Relaxed structures: W5Co

In W5Co, every Co atom was replaced by Mn, Ni or Ir. Each began in the structure of W5Co, and the atoms and the lattice relaxed within its symmetry.

W5Mn (Cmmm), spin-polarized, relaxed in HSE06 (doubtful):
{"group": "Cmmm", "cell": {"a": 4.434, "b": 13.326, "c": 3.155}, "sites": [["Mn", "2c", 0, 0.5, 0.5], ["W", "2a", 0, 0, 0], ["W", "4i", 0, 0.3326, 0], ["W", "4j", 0, 0.1644, 0.5]]}

W5Ni (Cmmm), relaxed in HSE06:
{"group": "Cmmm", "cell": {"a": 4.359, "b": 13.004, "c": 3.184}, "sites": [["Ni", "2c", 0, 0.5, 0.5], ["W", "2a", 0, 0, 0], ["W", "4i", 0, 0.3371, 0], ["W", "4j", 0, 0.1636, 0.5]]}

W5Ir (Cmmm), unstable to distortion according to a learned potential, relaxed in HSE06:
{"group": "Cmmm", "cell": {"a": 4.369, "b": 13.216, "c": 3.238}, "sites": [["Ir", "2c", 0, 0.5, 0.5], ["W", "2a", 0, 0, 0], ["W", "4i", 0, 0.331, 0], ["W", "4j", 0, 0.1622, 0.5]]}
